Orthorhombic SiTiC from first principles

This crystal was derived from HfTiC (Cmmm; itself made from Ti2N by substitution) by replacing Hf by Si.

The DFT code relaxed the cell in PBEsol, with the DFT code's soft PAW datasets, plane waves to 420 eV, Gaussian smearing of 0.1 eV. A copy was also relaxed with the machine-learned potential PET-MAD-S 1.6.

Computing times, on virtual CPUs of a shared Intel Xeon (Granite Rapids) server
Method | k-points | Work | Runs | Total CPU time
PBEsol | 7×7×11 | 4 cells of 6 atoms, relaxed, some with phonons, elastic constants, plasma energy and resistivity | 131 | 8.8 h
PET-MAD-S 1.6 | n/a | 4 cells of 6 atoms, relaxed, some with phonons | 76 | 0.9 min
This crystal was computed as one of a series. A total includes any relaxation, mostly from another method's geometry, and further runs for band edges, spin states, other properties or references, whose cells and meshes can differ.

A machine-learned potential finds that this structure, once disturbed, distorts and gains at least 199 meV per atom. The formation energy's elemental references include diamond-cubic C. The plasma energy is the unscreened one, from the bands' slopes on the Fermi surface, which was sampled on a fine grid of its own, and not on the k-mesh. It is not the plasmon's energy, which is shifted by transitions between bands. Among metals that have been measured, Drude fits to optical data mostly come within 10% of such values for simple and noble metals. They are up to about 40% lower for transition metals and their compounds, and lower still for strongly correlated ones. The mean over directions is a root mean square. The product ρλ of resistivity and mean free path follows from the Fermi surface alone, which was sampled on a fine grid of its own, and not on the k-mesh. It assumes one mean free path λ for all electrons, and gives neither ρ nor λ by itself. The smaller it is, the less resistivity a thin film's or wire's surfaces add. As a guide to real films it is rough: among metals that have been measured, fits to resistivity against thickness match it for some, and are larger for most, at times tenfold. The mean over directions is a harmonic one.

{"space_group": "Cmmm (No. 65)", "abc_angstrom": [6.49, 7.092, 3.006], "angles": [90, 90, 90], "sites": [["C", "2c", 0, 0.5, 0.5], ["C", "2a", 0, 0, 0], ["Ti", "4i", 0, 0.2876, 0], ["Si", "4h", 0.2081, 0, 0.5]]}

At 0 K, PBEsol finds it unstable, with imaginary vibration at the zone centre (down to 216i cm⁻¹).

Property | Method and value
Formation energy (eV/atom) | PBEsol gives −0.109, PET-MAD-S 1.6 gives −0.098
Volume per atom (Å³) | PBEsol gives 11.53, PET-MAD-S 1.6 gives 11.68
Drude plasma energy (mean over directions), in eV | PBEsol gives 5.12
Resistivity times mean free path, ρλ (mean over directions), in 10⁻¹⁶ Ω m² | PBEsol gives 9.1

It has no band gap in PBEsol, and the states at the Fermi level are mainly Ti d.